Relaxed structures: HfN

In strained HfN, one N atom in 18 was replaced by F or S. All runs used one cell of 36 atoms, in which the atoms and the lattice normal to the strained plane relaxed.

F substituting for N in HfN (P63/mmc), under -3% of biaxial strain in the (0001) plane, 1 in 18, relaxed in PBE (Quantum ESPRESSO):
{"group": "R-3m", "cell": {"a": 9.167, "c": 16.755}, "sites": [["F", "3a", 0, 0, 0], ["Hf", "18h", 0.1035, 0.5518, 0.5785], ["Hf", "18h", 0.1108, 0.5554, 0.2502], ["Hf", "18h", 0.1108, 0.2216, 0.2505], ["N", "3b", 0, 0, 0.5], ["N", "6c", 0, 0, 0.1638], ["N", "6c", 0, 0, 0.3333], ["N", "18f", 0, 0.3296, 0], ["N", "18g", 0, 0.3321, 0.5]]}

S substituting for N in HfN (P63/mmc), under -3% of biaxial strain in the (0001) plane, 1 in 18, relaxed in PBE (Quantum ESPRESSO):
{"group": "R-3m", "cell": {"a": 9.167, "c": 16.888}, "sites": [["Hf", "18h", 0.1003, 0.5502, 0.5778], ["Hf", "18h", 0.1107, 0.2213, 0.251], ["Hf", "18h", 0.1111, 0.2222, 0.5833], ["N", "3b", 0, 0, 0.5], ["N", "6c", 0, 0, 0.1686], ["N", "6c", 0, 0, 0.334], ["N", "18f", 0, 0.3339, 0], ["N", "18g", 0, 0.3294, 0.5], ["S", "3a", 0, 0, 0]]}
